Relaxed structures: Al2O3

Films of Al2O3 with (11-20) faces were cut to different thicknesses. Each has the bulk's composition, and bare surfaces. The in-plane lattice was held at the bulk's, and all atoms relaxed.

Al2O3 (R-3), relaxed in PBEsol (GPAW):
{"group": "R-3", "cell": {"a": 4.832, "c": 13.489}, "sites": [["Al", "3a", 0, 0, 0], ["Al", "3b", 0, 0, 0.5], ["Al", "6c", 0, 0, 0.3067], ["O", "18f", 0.0128, 0.3125, 0.5917]]}

The (11-20) surface of Al2O3 (R-3), 4.8 Å film, relaxed in PBEsol (GPAW):
20
Lattice="7.1662 -0.0008 0 -0.6483 5.2519 0 0 0 17.2759" pbc="T T F"
O -0.286 3.986 6.578
O 2.662 0.677 6.734
O 4.774 2.695 6.808
Al 5.264 4.417 7.433
Al 3.228 2.107 7.518
Al 6.547 2.423 7.454
Al 1.135 4.658 7.457
O 1.596 2.906 7.944
O 6.689 0.754 7.95
O 3.72 4.477 8.352
O 6.057 3.4 8.924
O 3.736 1.871 9.326
O 1.015 4.971 9.332
Al 3.878 0.202 9.822
Al 0.031 0.518 9.758
Al 1.476 3.219 9.819
Al 4.513 3.46 9.843
O 0.597 1.948 10.542
O 5.003 5.181 10.467
O 2.897 3.892 10.698

The (11-20) surface of Al2O3 (R-3), 7.2 Å film, relaxed in PBEsol (GPAW):
30
Lattice="7.1662 -0.0008 0 -0.6483 5.2519 0 0 0 19.6839" pbc="T T F"
O 2.836 0.944 6.494
O -0.116 4.204 6.716
O 5.072 2.774 6.823
Al 1.491 0.303 7.365
Al 3.408 2.34 7.396
Al 5.296 4.481 7.424
Al -0.304 2.622 7.637
O 6.699 0.818 8.008
O 1.501 2.482 8.068
O 3.706 4.244 8.336
O 3.806 1.724 9.115
O 6.142 3.593 9.066
O 1.784 0.102 9.174
Al 0 0 9.842
Al 3.583 0 9.842
Al 1.978 2.018 9.784
Al 4.54 3.233 9.9
O 4.734 5.149 10.51
O 0.376 1.658 10.618
O 2.712 3.527 10.569
O 2.812 1.007 11.348
O 5.017 2.77 11.616
O -0.181 4.433 11.676
Al 6.822 2.629 12.047
Al 1.222 0.77 12.26
Al 3.11 2.911 12.288
Al 5.027 4.948 12.318
O 1.446 2.477 12.861
O 6.634 1.047 12.968
O 3.682 4.307 13.19

The (11-20) surface of Al2O3 (R-3), 9.6 Å film, relaxed in PBEsol (GPAW):
40
Lattice="7.1662 -0.0008 0 -0.6483 5.2519 0 0 0 22.092" pbc="T T F"
O 2.796 0.951 6.481
O -0.123 4.18 6.68
O 5.05 2.761 6.811
Al 1.486 0.258 7.356
Al 3.387 2.329 7.393
Al 5.301 4.464 7.418
Al -0.3 2.608 7.614
O 6.726 0.806 7.992
O 1.499 2.524 8.086
O 3.705 4.243 8.335
O 6.141 3.59 9.022
O 3.807 1.708 9.107
O 1.799 0.12 9.168
Al 1.944 2.028 9.789
Al 4.545 3.226 9.847
Al 2.951 5.236 9.844
Al -0.619 5.244 9.853
O 4.749 5.115 10.517
O 2.734 3.491 10.6
O 0.408 1.637 10.733
O 2.851 0.989 11.359
O -0.123 4.386 11.492
O 5.028 2.762 11.575
Al 3.23 2.634 12.239
Al 6.826 2.64 12.248
Al 5.232 4.651 12.245
Al 1.315 0.598 12.303
O 1.46 2.506 12.924
O 6.618 0.916 12.985
O 3.636 4.286 13.07
O 6.072 3.634 13.757
O 1.76 0.102 14.006
O 3.7 1.818 14.1
Al 3.559 0.018 14.478
Al 7.039 0.296 14.699
Al 1.773 2.367 14.736
Al 4.476 3.413 14.674
O 4.727 5.116 15.281
O 2.733 3.697 15.412
O 0.463 1.675 15.611
